Relaxed structures: Cu2SiO3

In Cu2SiO3, one Si atom in 6 was replaced by Al or Ga. All runs used one cell of 36 atoms, in which the atoms and the lattice relaxed.

Cu2SiO3 (Cmc21), relaxed in r2SCAN:
{"group": "Cmc2_1", "cell": {"a": 10.843, "b": 5.224, "c": 5.052}, "sites": [["Cu", "8b", 0.2375, 0.0984, 0.431], ["O", "4a", 0, 0.4153, 0.2975], ["O", "8b", 0.1259, 0.1751, 0.9245], ["Si", "4a", 0, 0.3299, 0.9864]]}

Cu2SiO3 (Cmc21), relaxed in r2SCAN+D3(BJ)-ATM:
{"group": "Cmc2_1", "cell": {"a": 10.842, "b": 5.185, "c": 4.992}, "sites": [["Cu", "8b", 0.2371, 0.3973, 0.9293], ["O", "4a", 0, 0.09, 0.8044], ["O", "8b", 0.1253, 0.3273, 0.4216], ["Si", "4a", 0, 0.1715, 0.4884]]}

Al substituting for Si in Cu2SiO3 (Cmc21), 1 in 6, spin-polarized, relaxed in r2SCAN:
36
Lattice="0 -5.3571 -5.0475 -5.3653 2.6781 -5.047 5.3653 2.6781 -5.047" pbc="T T T"
Si 0 1.841 -12.67
O 0 2.199 -11.074
O -1.379 -0.993 -10.577
O 1.379 -0.993 -10.577
Cu -2.847 -2.212 -10.515
Cu 2.847 -2.212 -10.515
Cu -2.558 0.447 -10.483
Cu 2.558 0.447 -10.483
Si 0 -1.771 -10.163
Si 0 3.545 -10.137
O 0 -2.124 -8.601
O 0 3.113 -8.56
Cu -2.85 -3.092 -7.973
Cu 2.85 -3.092 -7.973
O -4.007 -1.64 -7.983
O 4.007 -1.64 -7.983
Cu -2.518 -0.484 -7.93
Cu 2.518 -0.484 -7.93
O -1.354 0.959 -7.943
O 1.354 0.959 -7.943
Cu -2.765 2.202 -7.936
Cu 2.765 2.202 -7.936
Al 0 -3.574 -7.605
Si 0 1.777 -7.609
O 0 2.216 -6.041
O 0 -3.206 -5.888
O -1.366 -1.01 -5.419
O 1.366 -1.01 -5.419
Cu -2.517 0.457 -5.361
Cu 2.517 0.457 -5.361
O -3.99 1.662 -5.399
O 3.99 1.662 -5.399
Si 0 -1.826 -5.061
O 0 -2.127 -3.44
O -1.515 0.985 -2.933
O 1.515 0.985 -2.933

Al substituting for Si in Cu2SiO3 (Cmc21), 1 in 6, spin-polarized, relaxed in PBEsol:
36
Lattice="0 -5.2586 -5.0346 -5.3888 2.6292 -5.0344 5.3888 2.6292 -5.0344" pbc="T T T"
Si 0 1.795 -12.63
O 0 2.129 -11.022
O -1.379 -0.936 -10.555
O 1.379 -0.936 -10.555
Cu -2.843 -2.136 -10.486
Cu 2.843 -2.136 -10.486
Cu -2.584 0.473 -10.457
Cu 2.584 0.473 -10.457
Si 0 -1.722 -10.121
Si 0 3.496 -10.106
O 0 -2.057 -8.549
O 0 3.091 -8.515
Cu -2.85 -3.074 -7.951
Cu 2.85 -3.074 -7.951
O -4.029 -1.646 -7.974
O 4.029 -1.646 -7.974
Cu -2.543 -0.505 -7.913
Cu 2.543 -0.505 -7.913
O -1.35 0.904 -7.941
O 1.35 0.904 -7.941
Cu -2.761 2.127 -7.922
Cu 2.761 2.127 -7.922
Al 0 -3.524 -7.574
Si 0 1.736 -7.581
O 0 2.151 -6.001
O 0 -3.18 -5.848
O -1.364 -0.954 -5.425
O 1.364 -0.954 -5.425
Cu -2.542 0.483 -5.353
Cu 2.542 0.483 -5.353
O -4.012 1.668 -5.405
O 4.012 1.668 -5.405
Si 0 -1.78 -5.04
O 0 -2.058 -3.409
O -1.509 0.925 -2.945
O 1.509 0.925 -2.945

Al substituting for Si in Cu2SiO3 (Cmc21), 1 in 6, spin-polarized, relaxed in r2SCAN+D3(BJ)-ATM:
36
Lattice="0 -5.2964 -4.9899 -5.3707 2.6472 -4.9889 5.3707 2.6472 -4.9889" pbc="T T T"
Si 0 1.805 -12.517
O 0 2.151 -10.919
O -1.371 -0.958 -10.464
O 1.371 -0.958 -10.464
Cu -2.857 -2.148 -10.399
Cu 2.857 -2.148 -10.399
Cu -2.554 0.48 -10.366
Cu 2.554 0.48 -10.366
Si 0 -1.736 -10.035
Si 0 3.517 -10.013
O 0 -2.075 -8.47
O 0 3.103 -8.432
Cu -2.858 -3.095 -7.887
Cu 2.858 -3.095 -7.887
O -4.019 -1.646 -7.9
O 4.019 -1.646 -7.9
O -1.344 0.924 -7.864
O 1.344 0.924 -7.864
Cu -2.774 2.137 -7.853
Cu 2.774 2.137 -7.853
Cu -2.512 -0.517 -7.842
Cu 2.512 -0.517 -7.842
Al 0 -3.548 -7.513
Si 0 1.746 -7.512
O 0 2.17 -5.941
O 0 -3.192 -5.796
O -1.357 -0.976 -5.372
O 1.357 -0.976 -5.372
Cu -2.511 0.492 -5.306
Cu 2.511 0.492 -5.306
O -4.003 1.667 -5.349
O 4.003 1.667 -5.349
Si 0 -1.794 -4.998
O 0 -2.085 -3.376
O -1.503 0.945 -2.917
O 1.503 0.945 -2.917

Ga substituting for Si in Cu2SiO3 (Cmc21), 1 in 6, spin-polarized, relaxed in r2SCAN:
36
Lattice="0 -5.3847 -5.0361 -5.3719 2.7009 -5.0448 5.3719 2.7009 -5.0448" pbc="T T T"
Si 0 1.904 -12.644
O 0 2.239 -11.045
O -1.386 -1 -10.603
O 1.386 -1 -10.603
Cu -2.845 -2.236 -10.505
Cu 2.845 -2.236 -10.505
Cu -2.569 0.432 -10.486
Cu 2.569 0.432 -10.486
Si 0 -1.755 -10.162
Si 0 3.579 -10.104
O 0 -2.032 -8.582
O 0 3.135 -8.528
Cu -2.892 -3.066 -7.98
Cu 2.892 -3.066 -7.98
O -4.016 -1.598 -7.965
O 4.016 -1.598 -7.965
Cu -2.515 -0.463 -7.918
Cu 2.515 -0.463 -7.918
O -1.349 0.972 -7.914
O 1.349 0.972 -7.914
Cu -2.753 2.217 -7.925
Cu 2.753 2.217 -7.925
Ga 0 -3.593 -7.606
Si 0 1.795 -7.58
O 0 2.232 -6.01
O 0 -3.282 -5.795
O -1.365 -1.047 -5.431
O 1.365 -1.047 -5.431
O -3.987 1.664 -5.364
O 3.987 1.664 -5.364
Cu -2.511 0.438 -5.35
Cu 2.511 0.438 -5.35
Si 0 -1.85 -5.041
O 0 -2.102 -3.41
O -1.589 1.013 -3.033
O 1.589 1.013 -3.033

Ga substituting for Si in Cu2SiO3 (Cmc21), 1 in 6, spin-polarized, relaxed in PBEsol:
36
Lattice="0 -5.2838 -5.0219 -5.3964 2.648 -5.0282 5.3964 2.648 -5.0282" pbc="T T T"
Si 0 1.847 -12.596
O 0 2.159 -10.985
O -1.385 -0.944 -10.567
O 1.385 -0.944 -10.567
Cu -2.842 -2.159 -10.469
Cu 2.842 -2.159 -10.469
Cu -2.594 0.458 -10.449
Cu 2.594 0.458 -10.449
Si 0 -1.709 -10.109
Si 0 3.524 -10.07
O 0 -1.968 -8.519
O 0 3.113 -8.479
Cu -2.891 -3.054 -7.953
Cu 2.891 -3.054 -7.953
O -4.039 -1.61 -7.951
O 4.039 -1.61 -7.951
Cu -2.54 -0.489 -7.894
Cu 2.54 -0.489 -7.894
O -1.345 0.916 -7.906
O 1.345 0.916 -7.906
Cu -2.751 2.139 -7.903
Cu 2.751 2.139 -7.903
Ga 0 -3.546 -7.567
Si 0 1.753 -7.547
O 0 2.166 -5.964
O 0 -3.258 -5.752
O -1.362 -0.992 -5.435
O 1.362 -0.992 -5.435
O -4.011 1.667 -5.377
O 4.011 1.667 -5.377
Cu -2.535 0.464 -5.342
Cu 2.535 0.464 -5.342
Si 0 -1.805 -5.02
O 0 -2.036 -3.379
O -1.579 0.951 -3.057
O 1.579 0.951 -3.057

Ga substituting for Si in Cu2SiO3 (Cmc21), 1 in 6, spin-polarized, relaxed in r2SCAN+D3(BJ)-ATM:
36
Lattice="0 -5.3173 -4.9817 -5.3817 2.6622 -4.9851 5.3817 2.6622 -4.9851" pbc="T T T"
Si 0 1.853 -12.49
O 0 2.18 -10.89
O -1.376 -0.963 -10.487
O 1.376 -0.963 -10.487
Cu -2.857 -2.167 -10.389
Cu 2.857 -2.167 -10.389
Cu -2.566 0.465 -10.364
Cu 2.566 0.465 -10.364
Si 0 -1.721 -10.035
Si 0 3.542 -9.981
O 0 -1.989 -8.454
O 0 3.117 -8.402
Cu -2.903 -3.077 -7.892
Cu 2.903 -3.077 -7.892
O -4.032 -1.612 -7.88
O 4.032 -1.612 -7.88
Cu -2.511 -0.506 -7.829
Cu 2.511 -0.506 -7.829
O -1.337 0.927 -7.835
O 1.337 0.927 -7.835
Cu -2.765 2.134 -7.839
Cu 2.765 2.134 -7.839
Ga 0 -3.572 -7.517
Si 0 1.756 -7.484
O 0 2.182 -5.911
O 0 -3.261 -5.71
O -1.356 -1.009 -5.385
O 1.356 -1.009 -5.385
Cu -2.507 0.477 -5.298
Cu 2.507 0.477 -5.298
O -4.006 1.669 -5.319
O 4.006 1.669 -5.319
Si 0 -1.816 -4.982
O 0 -2.061 -3.351
O -1.577 0.962 -3.016
O 1.577 0.962 -3.016
